Monoclinic Sr3Mg2Zn7 from first principles

The starting structure is a calculated one from the Alexandria database (agm005619532).

How was it computed?
r2SCAN: meta-GGA DFT (our DFT code), gave the structure
HSE06: hybrid DFT (our DFT code), at the r2SCAN geometry
PBEsol: plane-wave DFT (our DFT code), relaxed for itself
PET-OMAD-S: machine-learned potential, relaxed for itself

Computing times, on virtual CPUs of a shared AMD EPYC server
Method | k-points | One run
r2SCAN (our DFT code) | 7×7×4 | 3.2 min on 2 CPUs
r2SCAN (VASP) | 7×7×4 | not given
PBEsol (our DFT code) | 7×7×4 | 88 s on 1 CPU
r2SCAN+SOC (our DFT code) | 7×7×4 | 3.9 min on 4 CPUs
HSE06 (our DFT code) | 7×7×4 | 3.4 min on 8 CPUs
HSEsol (our DFT code) | 7×7×4 | 3.7 min on 8 CPUs
PET-OMAD-S | n/a | under 1 s on 1 CPU
One run is the wall time to compute the 12-atom cell from scratch, at fixed geometry with those k-points, plus any analysis of its bands, orbitals and charges, which differs between methods.

The relaxed crystal lies within 0.1 Å of the higher symmetry R-3m. In a test of crystals so near a higher symmetry, about one in twenty had stopped over 1 meV per atom short of its minimum. HSE06 tends to make a metal's bands too wide and its moments too large, so a GGA is often nearer to measurement. The density of states is a broadened average over interpolated bands, and can be 20% or more from the value at the Fermi level itself.

Where are the atoms?
data_Sr3Mg2Zn7
_symmetry_space_group_name_H-M 'C2/m'
_symmetry_Int_Tables_number 12
_cell_length_a 10.051
_cell_length_b 5.787
_cell_length_c 9.548
_cell_angle_alpha 90
_cell_angle_beta 110.47
_cell_angle_gamma 90
loop_
_atom_site_label
_atom_site_fract_x
_atom_site_fract_y
_atom_site_fract_z
Mg1 0.6678 0 0.0011
Zn1 0 0.5 0.5
Zn2 0.5839 0 0.252
Zn3 0.3349 0.2503 0.253
Sr1 0 0 0
Sr2 0.1414 0 0.4236

What does the calculation predict?
Formation energy (eV/atom): r2SCAN gives −0.177, PBEsol gives −0.161, PET-OMAD-S gives −0.166
Volume per atom (Å³): r2SCAN gives 21.68, PBEsol gives 21.09, PET-OMAD-S gives 21.11
Bulk modulus (GPa): PBEsol gives 45, PET-OMAD-S gives 41
Density of states within 0.4 eV of E_F (states/eV per atom): r2SCAN gives 0.48, HSE06 gives 0.43, PBEsol gives 0.51
Highest phonon at Γ (cm⁻¹): PBEsol gives 248, PET-OMAD-S gives 244

It has no band gap in r2SCAN, and the states at the Fermi level are mainly Zn p and Sr d. It has none in HSE06 or HSEsol either.

What is known of its stability?
At 0 K, PBEsol finds no imaginary vibration at the zone centre.